Relaxed structures: HgS

In HgS, a fraction x of the Hg atoms was replaced by Cd. Every composition used one cell of 8 atoms with 4 of these sites, and the atoms and the lattice relaxed.

CdHg3S4 (P-43m), relaxed in PBEsol (VASP):
{"group": "P-43m", "cell": {"a": 5.875}, "sites": [["Cd", "1a", 0, 0, 0], ["Hg", "3c", 0, 0.5, 0.5], ["S", "4e", 0.2486, 0.2486, 0.2486]]}

CdHg3S4 (P-43m), relaxed in LDA (Quantum ESPRESSO):
{"group": "P-43m", "cell": {"a": 5.808}, "sites": [["Cd", "1a", 0, 0, 0], ["Hg", "3c", 0, 0.5, 0.5], ["S", "4e", 0.2485, 0.2485, 0.2485]]}

CdHgS2 (P-4m2), relaxed in PBE (CP2K):
{"group": "P-4m2", "cell": {"a": 4.242, "c": 5.973}, "sites": [["Cd", "1a", 0, 0, 0], ["Hg", "1c", 0.5, 0.5, 0.5], ["S", "2g", 0, 0.5, 0.7529]]}

Cd3HgS4 (P-43m), relaxed in PBEsol (VASP):
{"group": "P-43m", "cell": {"a": 5.847}, "sites": [["Cd", "3d", 0, 0, 0.5], ["Hg", "1b", 0.5, 0.5, 0.5], ["S", "4e", 0.2483, 0.2483, 0.7517]]}

Cd3HgS4 (P-43m), relaxed in LDA (Quantum ESPRESSO):
{"group": "P-43m", "cell": {"a": 5.781}, "sites": [["Cd", "3d", 0, 0, 0.5], ["Hg", "1b", 0.5, 0.5, 0.5], ["S", "4e", 0.2482, 0.2482, 0.7518]]}

CdS (F-43m), relaxed in PBE (CP2K):
{"group": "F-43m", "cell": {"a": 5.966}, "sites": [["Cd", "4a", 0, 0, 0], ["S", "4c", 0.25, 0.25, 0.25]]}
